Relaxed structures: Na5H4F

Films of Na5H4F were cut with (100) or (110) faces. Each has the bulk's composition, and bare surfaces. Indices refer to the conventional cell of the ordered crystal (C2/m). On the cubic axes of the simpler crystal in which H and F aren't told apart, (100) is of the type {211} and (110) is of the type {321}. The in-plane lattice was held at the bulk's, and all atoms relaxed.

Na5H4F (C2/m), relaxed in PBEsol:
{"group": "C2/m", "cell": {"a": 11.153, "b": 3.362, "c": 8.235, "beta": 119.61}, "sites": [["F", "2c", 0, 0, 0.5], ["H", "4i", 0.0999, 0.5, 0.8985], ["H", "4i", 0.2004, 0, 0.3011], ["Na", "2a", 0, 0, 0], ["Na", "4i", 0.0977, 0.5, 0.403], ["Na", "4i", 0.1984, 0, 0.7968]]}

Na5H4F (C2/m), relaxed in r2SCAN+D3(BJ)-ATM:
{"group": "C2/m", "cell": {"a": 11.046, "b": 3.329, "c": 8.157, "beta": 119.57}, "sites": [["F", "2c", 0, 0, 0.5], ["H", "4i", 0.0998, 0.5, 0.8982], ["H", "4i", 0.2005, 0, 0.3013], ["Na", "2a", 0, 0, 0], ["Na", "4i", 0.0977, 0.5, 0.4031], ["Na", "4i", 0.1982, 0, 0.7965]]}

The (100) surface of Na5H4F (C2/m), 9.7 Å film, relaxed in HSE06:
20
Lattice="8.257 0 0 0 3.3696 0 0 0 21.7344" pbc="T T F"
H 4.562 1.685 6.656
Na 0.115 1.685 6.755
H 1.213 0 7.352
Na 5.47 0 7.561
Na 2.911 1.685 8.204
F 6.982 1.685 8.466
H 4.131 0 9.443
Na 8.256 0 9.463
H 1.388 1.685 10.334
Na 5.511 1.685 10.416
Na 2.778 0 11.319
H 6.9 0 11.4
Na 0.032 1.685 12.271
H 4.158 1.685 12.292
F 1.307 0 13.268
Na 5.377 0 13.531
Na 2.819 1.685 14.173
H 7.076 1.685 14.382
Na 8.174 0 14.979
H 3.726 0 15.079

The (100) surface of Na5H4F (C2/m), 9.7 Å film, relaxed in PBEsol:
20
Lattice="8.2346 0 0 0 3.362 0 0 0 21.7344" pbc="T T F"
H 4.548 1.681 6.667
Na 0.1 1.681 6.752
H 1.206 0 7.371
Na 5.46 0 7.574
Na 2.893 1.681 8.221
F 6.957 1.681 8.479
H 4.116 0 9.449
Na 0.001 0 9.466
H 1.388 1.681 10.332
Na 5.494 1.681 10.415
Na 2.772 0 11.32
H 6.878 0 11.403
Na 0.031 1.681 12.268
H 4.15 1.681 12.285
F 1.309 0 13.256
Na 5.373 0 13.514
Na 2.806 1.681 14.16
H 7.06 1.681 14.364
Na 8.166 0 14.982
H 3.718 0 15.067

The (100) surface of Na5H4F (C2/m), 9.7 Å film, relaxed in r2SCAN:
20
Lattice="8.2221 0 0 0 3.3554 0 0 0 21.7344" pbc="T T F"
H 4.666 1.678 6.641
Na 8.215 1.678 6.738
H 1.157 0 7.325
Na 5.489 0 7.639
Na 2.887 1.678 8.147
F 6.943 1.678 8.542
H 4.1 0 9.425
Na 0.013 0 9.473
H 1.391 1.678 10.323
Na 5.491 1.678 10.44
Na 2.763 0 11.295
H 6.863 0 11.411
Na 0.018 1.678 12.261
H 4.153 1.678 12.309
F 1.31 0 13.192
Na 5.367 0 13.587
Na 2.764 1.678 14.096
H 7.097 1.678 14.41
Na 0.039 0 14.996
H 3.588 0 15.093

The (100) surface of Na5H4F (C2/m), 9.7 Å film, relaxed in r2SCAN+D3(BJ)-ATM:
20
Lattice="8.1568 0 0 0 3.329 0 0 0 21.7344" pbc="T T F"
H 4.676 1.665 6.633
Na 8.104 1.665 6.737
H 1.139 0 7.325
Na 5.454 0 7.675
Na 2.853 1.665 8.138
F 6.885 1.665 8.576
H 4.059 0 9.424
Na 0.024 0 9.484
H 1.387 1.665 10.32
Na 5.445 1.665 10.452
Na 2.743 0 11.282
H 6.801 0 11.415
Na 0.007 1.665 12.25
H 4.129 1.665 12.31
F 1.303 0 13.158
Na 5.335 0 13.596
Na 2.734 1.665 14.059
H 7.05 1.665 14.409
Na 0.084 0 14.998
H 3.512 0 15.101

The (110) surface of Na5H4F (C2/m), 9.5 Å film, relaxed in HSE06:
30
Lattice="5.8393 -0.0008 0 -1.9347 7.2763 0 0 0 21.9089" pbc="T T F"
H 0.952 0.667 6.545
Na 2.888 4.359 6.749
H 3.837 2.602 7.286
Na -0.091 6.205 7.348
Na 4.905 0.724 7.683
F 0.987 4.301 7.803
Na 1.87 2.02 8.241
H 3.817 5.65 8.341
Na -0.9 3.626 9.047
H 1.008 7.25 9.033
H 0.032 1.564 9.672
Na 1.927 5.19 9.716
H 2.919 3.127 10.329
Na -0.988 6.75 10.368
Na 3.893 1.045 10.954
F 0.006 4.683 10.954
Na 1.001 2.617 11.541
H 2.933 6.239 11.58
H 1.915 0.526 12.237
Na 3.925 4.176 12.193
H 4.844 2.116 12.876
Na 0.913 5.74 12.862
H 2.035 3.715 13.568
Na 0.078 0.071 13.668
F -0.974 5.065 14.106
Na 2.882 1.365 14.226
Na 0.104 3.161 14.56
H 2.015 6.764 14.623
Na 2.964 5.007 15.16
H 0.995 1.423 15.363

The (110) surface of Na5H4F (C2/m), 9.5 Å film, relaxed in PBEsol:
30
Lattice="5.8243 0 0 -1.9287 7.2548 0 0 0 21.9089" pbc="T T F"
H 0.951 0.673 6.555
Na 2.887 4.354 6.747
H 3.833 2.599 7.298
Na -0.085 6.188 7.348
Na 4.888 0.715 7.691
F 0.987 4.286 7.809
Na 1.864 2.023 8.253
H 3.808 5.642 8.355
H 1.009 7.23 9.037
Na -0.898 3.617 9.054
H 0.032 1.556 9.676
Na 1.925 5.175 9.719
H 2.912 3.117 10.323
Na -0.985 6.731 10.364
Na 3.884 1.042 10.954
F 0.007 4.67 10.954
Na 0.999 2.608 11.545
H 2.926 6.222 11.586
H 1.91 0.528 12.233
Na 3.914 4.164 12.19
H 4.83 2.109 12.872
Na 0.912 5.723 12.855
H 2.031 3.697 13.554
Na 0.079 0.061 13.656
F -0.972 5.053 14.1
Na 2.879 1.369 14.218
Na 0.099 3.151 14.561
H 2.006 6.74 14.61
Na 2.951 4.985 15.162
H 0.992 1.412 15.353

The (110) surface of Na5H4F (C2/m), 9.5 Å film, relaxed in r2SCAN:
30
Lattice="5.8142 -0.0013 0 -1.927 7.2464 0 0 0 21.9089" pbc="T T F"
H 0.954 0.663 6.543
Na 2.866 4.351 6.743
H 3.831 2.604 7.294
Na -0.085 6.169 7.358
Na 4.881 0.717 7.697
F 0.985 4.27 7.834
Na 1.86 2.028 8.257
H 3.799 5.633 8.355
H 1 7.217 9.038
Na -0.896 3.617 9.058
H 0.031 1.559 9.678
Na 1.917 5.165 9.722
H 2.907 3.115 10.328
Na -0.981 6.718 10.366
Na 3.877 1.04 10.954
F 0.006 4.664 10.954
Na 0.993 2.61 11.543
H 2.919 6.212 11.581
H 1.908 0.523 12.231
Na 3.909 4.161 12.187
H 4.826 2.109 12.871
Na 0.908 5.711 12.851
H 2.027 3.693 13.553
Na 0.079 0.053 13.652
F -0.973 5.058 14.075
Na 2.872 1.363 14.212
Na 0.097 3.159 14.551
H 1.995 6.723 14.615
Na 2.96 4.976 15.166
H 0.985 1.418 15.366

The (110) surface of Na5H4F (C2/m), 9.5 Å film, relaxed in r2SCAN+D3(BJ)-ATM:
30
Lattice="5.7683 -0.0017 0 -1.9123 7.1895 0 0 0 21.9089" pbc="T T F"
H 0.946 0.658 6.543
Na 2.848 4.321 6.744
H 3.807 2.583 7.306
Na -0.082 6.121 7.371
Na 4.841 0.705 7.715
F 0.977 4.229 7.845
Na 1.846 2.017 8.274
H 3.766 5.595 8.371
H 0.991 7.164 9.049
Na -0.895 3.587 9.07
H 0.03 1.543 9.685
Na 1.906 5.125 9.728
H 2.885 3.089 10.328
Na -0.974 6.668 10.367
Na 3.846 1.032 10.954
F 0.006 4.627 10.954
Na 0.985 2.586 11.541
H 2.895 6.164 11.58
H 1.894 0.522 12.224
Na 3.874 4.128 12.181
Na 0.906 5.668 12.839
H 4.788 2.088 12.86
H 2.014 3.657 13.538
Na 0.078 0.048 13.635
F -0.966 5.025 14.064
Na 2.85 1.359 14.194
Na 0.093 3.133 14.538
H 1.973 6.669 14.603
Na 2.931 4.931 15.165
H 0.978 1.407 15.366
